Relaxed structures: Ni2CuAl2

One point defect at a time was put into Ni2CuAl2: Al vacancy (next to 6 Al, 3 Cu and 3 Ni); Cu vacancy; Ni-on-Cu antisite. The perfect cell has 35 atoms. Its lattice was held, and the atoms relaxed.

Ni2CuAl2 (R3m), relaxed in r2SCAN:
{"group": "R3m", "cell": {"a": 2.668, "c": 29.523}, "sites": [["Al", "3a", 0, 0, 0.6], ["Al", "3a", 0, 0, 0.8024], ["Cu", "3a", 0, 0, 0.3988], ["Ni", "3a", 0, 0, 0.2009], ["Ni", "3a", 0, 0, 0.9979]]}

Ni2CuAl2 (R3m), relaxed in PBEsol:
{"group": "R3m", "cell": {"a": 2.668, "c": 29.418}, "sites": [["Al", "3a", 0, 0, 0.6001], ["Al", "3a", 0, 0, 0.8023], ["Cu", "3a", 0, 0, 0.3987], ["Ni", "3a", 0, 0, 0.2009], ["Ni", "3a", 0, 0, 0.998]]}

Ni2CuAl2 (R3m), relaxed in r2SCAN+rVV10:
{"group": "R3m", "cell": {"a": 2.66, "c": 29.463}, "sites": [["Al", "3a", 0, 0, 0.1977], ["Al", "3a", 0, 0, 0.3999], ["Cu", "3a", 0, 0, 0.6013], ["Ni", "3a", 0, 0, 0.002], ["Ni", "3a", 0, 0, 0.7991]]}

A neutral Al vacancy (next to 6 Al, 3 Cu and 3 Ni) in Ni2CuAl2 (R3m), 35-atom cell, relaxed in r2SCAN:
{"group": "R3", "cell": {"a": 7.06, "c": 29.523}, "sites": [["Al", "3a", 0, 0, 0.4012], ["Al", "9b", 0.0478, 0.8098, 0.0659], ["Al", "9b", 0.0553, 0.8093, 0.8641], ["Al", "9b", 0.1414, 0.421, 0.1975], ["Al", "9b", 0.1434, 0.4286, 0.4007], ["Cu", "3a", 0, 0, 0.6008], ["Cu", "9b", 0.0462, 0.8071, 0.2685], ["Cu", "9b", 0.1353, 0.4285, 0.6006], ["Ni", "3a", 0, 0, 0.0012], ["Ni", "3a", 0, 0, 0.7994], ["Ni", "9b", 0.0432, 0.8037, 0.4664], ["Ni", "9b", 0.0516, 0.8135, 0.6688], ["Ni", "9b", 0.1422, 0.432, 0.0025], ["Ni", "9b", 0.1439, 0.4316, 0.7983]]}

A neutral Al vacancy (next to 6 Al, 3 Cu and 3 Ni) in Ni2CuAl2 (R3m), 35-atom cell, relaxed in PBEsol:
{"group": "R3", "cell": {"a": 7.059, "c": 29.418}, "sites": [["Al", "3a", 0, 0, 0.5988], ["Al", "9b", 0.048, 0.238, 0.266], ["Al", "9b", 0.0546, 0.2466, 0.469], ["Al", "9b", 0.1424, 0.7226, 0.8024], ["Al", "9b", 0.143, 0.7144, 0.6008], ["Cu", "3a", 0, 0, 0.3991], ["Cu", "9b", 0.0407, 0.2384, 0.066], ["Cu", "9b", 0.1412, 0.7125, 0.3982], ["Ni", "3a", 0, 0, 0.2005], ["Ni", "3a", 0, 0, 0.9989], ["Ni", "9b", 0.0435, 0.2347, 0.6644], ["Ni", "9b", 0.0454, 0.2341, 0.8683], ["Ni", "9b", 0.1375, 0.7104, 0.2002], ["Ni", "9b", 0.1465, 0.718, 0.9981]]}

A neutral Al vacancy (next to 6 Al, 3 Cu and 3 Ni) in Ni2CuAl2 (R3m), 35-atom cell, relaxed in r2SCAN+rVV10:
{"group": "R3", "cell": {"a": 7.038, "c": 29.463}, "sites": [["Al", "3a", 0, 0, 0.4011], ["Al", "9b", 0.0478, 0.8098, 0.0659], ["Al", "9b", 0.0554, 0.8092, 0.8642], ["Al", "9b", 0.1414, 0.4208, 0.1976], ["Al", "9b", 0.1433, 0.4286, 0.4007], ["Cu", "3a", 0, 0, 0.6009], ["Cu", "9b", 0.0461, 0.8076, 0.2685], ["Cu", "9b", 0.1357, 0.4284, 0.6006], ["Ni", "3a", 0, 0, 0.0011], ["Ni", "3a", 0, 0, 0.7994], ["Ni", "9b", 0.0435, 0.804, 0.4664], ["Ni", "9b", 0.0513, 0.8132, 0.6687], ["Ni", "9b", 0.1421, 0.4318, 0.0023], ["Ni", "9b", 0.1444, 0.432, 0.7984]]}

A neutral Cu vacancy in Ni2CuAl2 (R3m), 35-atom cell, relaxed in r2SCAN:
{"group": "R3", "cell": {"a": 7.06, "c": 29.523}, "sites": [["Al", "3a", 0, 0, 0.0543], ["Al", "3a", 0, 0, 0.257], ["Al", "9b", 0.0449, 0.8071, 0.722], ["Al", "9b", 0.0478, 0.8097, 0.9233], ["Al", "9b", 0.1415, 0.4265, 0.0554], ["Al", "9b", 0.1428, 0.4286, 0.2572], ["Cu", "9b", 0.0452, 0.8083, 0.125], ["Cu", "9b", 0.1403, 0.428, 0.4584], ["Ni", "3a", 0, 0, 0.6568], ["Ni", "3a", 0, 0, 0.8587], ["Ni", "9b", 0.0468, 0.8094, 0.3228], ["Ni", "9b", 0.0472, 0.812, 0.5255], ["Ni", "9b", 0.1409, 0.4292, 0.859], ["Ni", "9b", 0.1433, 0.4269, 0.6563]]}

A neutral Cu vacancy in Ni2CuAl2 (R3m), 35-atom cell, relaxed in PBEsol:
{"group": "R3", "cell": {"a": 7.059, "c": 29.418}, "sites": [["Al", "3a", 0, 0, 0.1716], ["Al", "3a", 0, 0, 0.3742], ["Al", "9b", 0.0476, 0.2381, 0.8381], ["Al", "9b", 0.0481, 0.2396, 0.0395], ["Al", "9b", 0.1407, 0.7118, 0.3731], ["Al", "9b", 0.1429, 0.7143, 0.172], ["Cu", "9b", 0.0459, 0.2386, 0.6367], ["Cu", "9b", 0.1418, 0.7118, 0.9702], ["Ni", "3a", 0, 0, 0.57], ["Ni", "3a", 0, 0, 0.7717], ["Ni", "9b", 0.045, 0.2375, 0.2364], ["Ni", "9b", 0.0496, 0.2398, 0.439], ["Ni", "9b", 0.1427, 0.7133, 0.7724], ["Ni", "9b", 0.146, 0.7136, 0.5701]]}

A neutral Cu vacancy in Ni2CuAl2 (R3m), 35-atom cell, relaxed in r2SCAN+rVV10:
{"group": "R3", "cell": {"a": 7.038, "c": 29.463}, "sites": [["Al", "3a", 0, 0, 0.1142], ["Al", "3a", 0, 0, 0.9115], ["Al", "9b", 0.0451, 0.8073, 0.5792], ["Al", "9b", 0.0477, 0.8096, 0.7804], ["Al", "9b", 0.1417, 0.4268, 0.9127], ["Al", "9b", 0.1428, 0.4286, 0.1143], ["Cu", "9b", 0.0453, 0.8083, 0.9822], ["Cu", "9b", 0.1404, 0.4279, 0.3156], ["Ni", "3a", 0, 0, 0.5139], ["Ni", "3a", 0, 0, 0.7157], ["Ni", "9b", 0.0468, 0.8094, 0.18], ["Ni", "9b", 0.0471, 0.8125, 0.3824], ["Ni", "9b", 0.1411, 0.4292, 0.716], ["Ni", "9b", 0.1431, 0.4269, 0.5134]]}

A neutral Ni-on-Cu antisite in Ni2CuAl2 (R3m), 35-atom cell, relaxed in r2SCAN:
{"group": "R3", "cell": {"a": 7.06, "c": 29.523}, "sites": [["Al", "3a", 0, 0, 0.0548], ["Al", "3a", 0, 0, 0.2573], ["Al", "9b", 0.0464, 0.8084, 0.9237], ["Al", "9b", 0.0485, 0.8101, 0.7214], ["Al", "9b", 0.1427, 0.4283, 0.2572], ["Al", "9b", 0.1443, 0.4308, 0.0555], ["Cu", "9b", 0.049, 0.8096, 0.1252], ["Cu", "9b", 0.1441, 0.4267, 0.4585], ["Ni", "3a", 0, 0, 0.4556], ["Ni", "3a", 0, 0, 0.6562], ["Ni", "3a", 0, 0, 0.8593], ["Ni", "9b", 0.0463, 0.8133, 0.5254], ["Ni", "9b", 0.0472, 0.8088, 0.3231], ["Ni", "9b", 0.1415, 0.4287, 0.6564], ["Ni", "9b", 0.1428, 0.4281, 0.8593]]}

A neutral Ni-on-Cu antisite in Ni2CuAl2 (R3m), 35-atom cell, relaxed in PBEsol:
{"group": "R3", "cell": {"a": 7.059, "c": 29.418}, "sites": [["Al", "3a", 0, 0, 0.1713], ["Al", "3a", 0, 0, 0.3736], ["Al", "9b", 0.0468, 0.2359, 0.0396], ["Al", "9b", 0.0478, 0.2384, 0.8381], ["Al", "9b", 0.1418, 0.7131, 0.1716], ["Al", "9b", 0.1435, 0.7153, 0.3737], ["Cu", "9b", 0.0507, 0.24, 0.6367], ["Cu", "9b", 0.1428, 0.7156, 0.97], ["Ni", "3a", 0, 0, 0.5695], ["Ni", "3a", 0, 0, 0.7723], ["Ni", "3a", 0, 0, 0.9728], ["Ni", "9b", 0.0461, 0.2379, 0.4388], ["Ni", "9b", 0.048, 0.2385, 0.2361], ["Ni", "9b", 0.1421, 0.7138, 0.7722], ["Ni", "9b", 0.1468, 0.7129, 0.57]]}

A neutral Ni-on-Cu antisite in Ni2CuAl2 (R3m), 35-atom cell, relaxed in r2SCAN+rVV10:
{"group": "R3", "cell": {"a": 7.038, "c": 29.463}, "sites": [["Al", "3a", 0, 0, 0.1144], ["Al", "3a", 0, 0, 0.9121], ["Al", "9b", 0.0465, 0.8085, 0.7808], ["Al", "9b", 0.0484, 0.81, 0.5787], ["Al", "9b", 0.1427, 0.4283, 0.1143], ["Al", "9b", 0.1443, 0.4307, 0.9127], ["Cu", "9b", 0.0489, 0.8096, 0.9823], ["Cu", "9b", 0.1441, 0.4268, 0.3157], ["Ni", "3a", 0, 0, 0.3129], ["Ni", "3a", 0, 0, 0.5134], ["Ni", "3a", 0, 0, 0.7163], ["Ni", "9b", 0.0463, 0.8132, 0.3824], ["Ni", "9b", 0.0472, 0.8089, 0.1802], ["Ni", "9b", 0.1415, 0.4287, 0.5135], ["Ni", "9b", 0.1428, 0.4281, 0.7163]]}
